Relaxed structures: SiC

One point defect at a time was put into SiC: C vacancy (next to 3 C); Si vacancy (site 5 of 5). The perfect cell has 30 atoms. Its lattice was held, and the atoms relaxed.

A neutral C vacancy (next to 3 C) in SiC (Cm), 30-atom cell, relaxed in r2SCAN (VASP):
29
Lattice="5.2444 4.5548 0.0057 -5.2444 4.5548 -0.0057 -3.8068 0 6.7722" pbc="T T T"
C -2.598 3.037 1.318
C 2.577 4.621 1.265
C -2.667 6.007 1.26
Si 0.71 1.366 1.424
Si 0.71 4.707 1.424
Si 0.768 7.591 1.463
Si -2.201 7.591 2.153
Si -2.085 1.512 2.309
Si -2.085 4.561 2.309
C -0.325 1.15 2.913
C -0.325 4.923 2.913
C -0.412 7.591 2.997
C -5.442 4.447 3.828
C -0.197 6.181 3.834
Si -3.556 7.591 3.99
Si -3.487 1.549 4.175
Si -3.487 4.524 4.175
C -2.762 6.107 4.938
C -2.762 9.075 4.938
C -2.872 3.037 5.136
C -6.402 4.525 5.133
C -1.157 6.103 5.139
C -1.431 3.037 5.516
Si -5.971 3.037 6.233
Si -0.736 4.557 6.187
Si -5.981 6.071 6.182
Si -3.731 6.192 6.512
Si -3.731 8.99 6.512
Si -3.792 3.037 6.751

A neutral C vacancy (next to 3 C) in SiC (Cm), 30-atom cell, relaxed in PBE (GPAW):
29
Lattice="5.3079 4.4895 0.0083 -5.3079 4.4895 -0.0083 -3.8496 0 6.8332" pbc="T T T"
Si 0 2.993 0.007
C -2.609 2.993 1.31
C 2.627 4.567 1.26
C -2.681 5.909 1.252
Si 0.74 4.702 1.447
Si -4.568 5.773 1.439
Si 0.814 7.482 1.562
Si -2.232 7.482 2.175
Si -2.082 1.497 2.337
Si -2.082 4.489 2.337
C -0.309 4.846 2.966
C -5.617 5.629 2.957
C -0.445 7.482 3.059
C -5.527 4.374 3.871
C -0.219 6.102 3.879
Si -3.64 7.482 4.001
Si -3.544 1.535 4.208
Si -3.544 4.451 4.208
C -2.766 6.022 4.967
C -2.766 8.943 4.967
C -2.922 2.993 5.213
C -6.485 4.461 5.155
C -1.177 6.015 5.163
C -1.493 2.993 5.558
Si -0.747 4.496 6.233
Si -6.055 5.98 6.225
Si -6.046 2.993 6.285
Si -3.779 6.182 6.526
Si -3.779 8.783 6.526

A neutral Si vacancy (site 5 of 5) in SiC (Cm), 30-atom cell, relaxed in r2SCAN (VASP):
29
Lattice="5.2444 4.5548 0.0057 -5.2444 4.5548 -0.0057 -3.8068 0 6.7722" pbc="T T T"
C -2.565 3.052 1.269
C 2.679 4.539 1.275
C -2.904 6.073 1.333
Si 0.805 4.8 1.351
Si 0.805 7.346 1.351
Si 0.579 1.518 1.513
Si -2.253 4.651 2.204
Si -2.253 7.496 2.204
Si -2.18 1.518 2.285
C -0.489 5.285 2.673
C -0.489 6.861 2.673
C -0.482 1.518 3.182
C -0.161 6.073 3.958
Si -3.468 1.518 4.21
C -0.213 2.701 4.16
Si -3.494 4.546 4.172
C -5.458 4.89 4.154
Si -3.494 7.6 4.172
C -1.178 3.198 5.019
C -6.422 4.394 5.013
C -2.713 6.073 5
C -2.7 3.021 5.061
C -7.945 4.57 5.055
C -1.142 6.073 5.21
Si -5.877 3.062 6.202
Si -0.633 4.53 6.207
Si -4.009 6.073 6.404
Si -3.664 3.126 6.652
Si -3.664 9.02 6.652

A neutral Si vacancy (site 5 of 5) in SiC (Cm), 30-atom cell, relaxed in PBE (GPAW):
29
Lattice="5.3079 4.4895 0.0083 -5.3079 4.4895 -0.0083 -3.8496 0 6.8332" pbc="T T T"
C -2.592 3.006 1.265
C 2.716 4.476 1.274
C -2.936 5.986 1.324
Si 0.823 4.715 1.382
Si 0.823 7.257 1.382
Si 0.593 1.496 1.544
Si -2.277 4.576 2.229
Si -2.277 7.396 2.229
Si -2.199 1.496 2.308
C -0.501 5.202 2.703
C -0.501 6.77 2.703
C -0.487 1.496 3.217
C -0.181 5.986 3.993
Si -3.525 1.496 4.236
C -0.221 2.662 4.2
Si -3.544 4.475 4.209
C -5.529 4.821 4.192
Si -3.544 7.497 4.209
C -2.729 5.986 5.05
C -2.712 2.971 5.109
C -1.193 3.134 5.068
C -6.501 4.348 5.06
C -8.02 4.511 5.1
C -1.162 5.986 5.24
Si -5.941 3.027 6.257
Si -0.633 4.455 6.266
Si -4.059 5.986 6.465
Si -3.703 3.075 6.698
Si -3.703 8.897 6.698
